Zn2CrGaO5 (P63/mmc)

The starting structure is that of Zn2InGaO5 (P63/mmc), with In replaced by Cr.

VASP relaxed the atoms and the lattice in PBE+U, with PBE PAW potentials (O, Cr_pv, Zn, Ga_d), a 520 eV cutoff, Gaussian smearing of 0.05 eV, U = 3.7 eV on Cr d and 8×8×1 k-points along the computed cell's own vectors. r2SCAN was run once at that geometry, with no U, from the same starting spins. Its potential for Cr has the 3p shell in the core. The spins are collinear and spin–orbit coupling is left out, so no moment has an orbital part. An atom's moment is the part within a sphere round it, so the atoms' moments needn't add up to the cell's. In a test, such moments on V to Ni lay typically 0.2 to 0.4 μB from measured ordered moments. In a test, a search of spin orders like the one below ended with antiparallel spins for three in four known antiferromagnets, and with parallel ones for seven in eight ferromagnets.

Computing times, on virtual CPUs of a shared Intel Xeon server
Method | k-points | Work | Runs | Total CPU time
PBE+U (VASP) | 8×8×1 | 1 cell of 18 atoms, relaxed | 3 | 22 min
r2SCAN (VASP) | 8×8×1 | 1 cell of 18 atoms, fixed geometry | 1 | 27 min
A total includes any relaxation, mostly from another method's geometry, and further runs for band edges, spin states, other properties or references, whose cells and meshes can differ.

The PBE+U formation energy is against the pure elements, each relaxed by the same method but with no U on Cr. It includes the fitted corrections of Wang et al. (2021) that the Materials Project uses: −0.687 eV for each O and −1.999 eV for each Cr. In a test on known compounds, such values lay typically 0.05 eV per atom from measured enthalpies, and over 0.18 in one case of ten. It doesn't show whether the crystal is stable against other compounds.

Property | Method and value
Net spin moment of the 18-atom cell | PBE+U gives 6.00 μB, r2SCAN gives 6.00 μB
Formation energy | PBE+U gives −2.053 eV/atom
Volume | PBE+U gives 11.41 Å³ per atom

In PBE+U the state given has parallel spins, and a gap at the computed k-points. Its spins started with sizes of 4 μB on Cr. The crystal was first relaxed from a start with parallel spins, and one other pattern of signs was then tried at that geometry. The first state is the one given. The other had antiparallel spins that cancel, and lay within 1 meV per atom of Cr of it, above or below. So small a difference leaves the true order open. The relaxation kept the symmetry of the atoms and their starting spins. Any distortions of under 0.02 Å were then averaged out.

The crystal is hexagonal, P63/mmc (No. 194), with a = 3.239 Å, c = 22.595 Å. These and the sites are of the conventional cell, and the computed one has 18 atoms.

Element | Site | Position | Spin moment in PBE+U (μB) | Spin moment in r2SCAN (μB)
O | 4f | 2/3, 1/3, 0.0418 | −0.07 | −0.04
O | 4e | 0, 0, 0.1602 | 0.00 | 0.00
O | 2d | 2/3, 1/3, 1/4 | 0.00 | 0.00
Cr | 2a | 0, 0, 0 | 3.04 | 2.99
Zn | 4f | 2/3, 1/3, 0.1298 | 0.00 | 0.00
Ga | 2b | 0, 0, 1/4 | 0.00 | 0.00